Computed properties of BaCuPO4 (I-4)

This crystal was built from BaCuPS4 (I-4) by replacing S by O.

Method
The geometry is from r2SCAN (VASP, 520 eV cutoff) under symmetry constraints. Values from the hybrid HSE06 (VASP) and PBEsol (GPAW) follow a separate relaxation.

Computing times, on virtual CPUs of a shared Intel Xeon server
Method | k-points | One run
r2SCAN (VASP) | 5×5×5 | not given
PBEsol (GPAW) | 5×5×5 | 1.8 min on 2 CPUs
LAK (VASP) | 5×5×5 | not given
r2SCAN0 (VASP) | 3×3×3 | not given
HSE06 (VASP) | 3×3×3 | not given
One run is the wall time to compute the 7-atom cell from scratch, at fixed geometry with those k-points, plus any analysis of its bands, orbitals and charges, which differs between methods. Semilocal runs correct the energies, forces and stresses of r2SCAN0 (VASP) and HSE06 (VASP) for a coarse k-mesh, and a single run's time leaves them out.

A machine-learned potential finds that this structure, once disturbed, distorts and gains at least 48 meV per atom. The formation energy's elemental references include orthorhombic P. The HSE06 k-mesh is coarse, which can put its gap about 0.05 eV off.

Properties
Property | r2SCAN | HSE06 | PBEsol
Band gap (eV) | 1.60 | 3.22 | 1.33
Formation energy (eV/atom) | −2.348 | −2.320 | −2.115
Volume per atom (Å³) | 16.45 | 16.97 | 16.35
Harmonic-mean electron mass (m_e) | 0.526 | 0.514 | 0.513
Highest TO phonon at Γ (cm⁻¹) | n/a | n/a | 996

In r2SCAN the gap is nearly direct; the valence edge is mainly Cu d; the conduction edge is mainly O s and Cu s. r2SCAN0 typically makes a semiconductor's gap 0.7 eV too wide. The hybrid r2SCAN0 in the program VASP disagrees on the band gap, giving 4.13 eV. TASK in the program GPAW has no result, as it didn't converge within the allowed steps.

Stability
At 0 K, r2SCAN finds a vibration that is very soft or unstable.

Structure
data_BaCuPO4
_symmetry_space_group_name_H-M 'I-4'
_symmetry_Int_Tables_number 82
_cell_length_a 5.741
_cell_length_b 5.741
_cell_length_c 6.988
_cell_angle_alpha 90
_cell_angle_beta 90
_cell_angle_gamma 90
loop_
_atom_site_label
_atom_site_fract_x
_atom_site_fract_y
_atom_site_fract_z
P1 0.5 0 0.25
O1 0.3047 0.1106 0.3712
Cu1 0 0 0.5
Ba1 0 0 0